Crystal record: GdAu2Mg (Fm-3m)

This crystal was modelled from GdAu2In (Fm-3m) by replacing In by Li, then replacing Li by Mg.

Structure relaxed by PBEsol in our DFT code. Relaxed separately: the hybrid HSE06 (our DFT code), the machine-learned potential PET-OMat-S and r2SCAN (our DFT code).

Computing times, on virtual CPUs of a shared AMD EPYC server
Method | k-points | One run
PBEsol (our DFT code) | 10×10×10 | 56 s on 1 CPU
r2SCAN (our DFT code) | 10×10×10 | 35 s on 1 CPU
TASK (VASP) | 10×10×10 | not given
HSE06 (our DFT code) | 8×8×8 | 2 min on 8 CPUs
PET-OMat-S | n/a | under 1 s on 1 CPU
One run is the wall time to compute the 4-atom cell from scratch, at fixed geometry with those k-points, plus any analysis of its bands, orbitals and charges, which differs between methods.

PBEsol: Without U the 4f levels lie too near the Fermi level. HSE06: An open 4f shell can settle in one of several states, which need not be the lowest. r2SCAN: Without U the 4f levels lie too near the Fermi level. The Fermi velocity is from interpolated bands, which at times puts it 10 to 20% too low. HSE06 tends to make a metal's bands too wide and its moments too large, so a GGA is often nearer to measurement. The density of states is a broadened average over interpolated bands, and can be 20% or more from the value at the Fermi level itself. Bulk GdAu2Mg was computed with parallel spins. At its relaxed geometry under PBEsol, the lower of two antiparallel starts ends within 15 meV per magnetic atom, so the true order is left open.

The crystal is cubic, Fm-3m (No. 225), with a = 6.886 Å. Its sites are Mg 4b (0, 0, 1/2); Gd 4a (0, 0, 0); Au 8c (1/4, 1/4, 1/4).

Property | PBEsol | HSE06 | PET-OMat-S | r2SCAN
Formation energy (eV/atom) | −0.751 | −0.720 | −0.775 | −0.760
Spin moment per atom (μB) | 1.79 | 1.89 | n/a | 1.84
Volume per atom (Å³) | 20.41 | 21.25 | 21.36 | 20.96
Bulk modulus (GPa) | 91 | n/a | 75 | 89
Density of states at E_F (states/eV per atom) | 0.64 | 0.54 | n/a | 0.58
Shear modulus (GPa) | 16 | n/a | 10 | 7
Debye temperature from elasticity (K) | 145 | n/a | 117 | 99
Highest phonon at Γ (cm⁻¹) | 199 | n/a | 179 | 193
Mean Fermi velocity (10⁵ m/s) | 6.3 | n/a | n/a | 6.9

It has no band gap in PBEsol. It has none in HSE06 either.

At 0 K, PBEsol finds no imaginary vibration at the zone centre, though HSE06 finds almost no stiffness against one strain.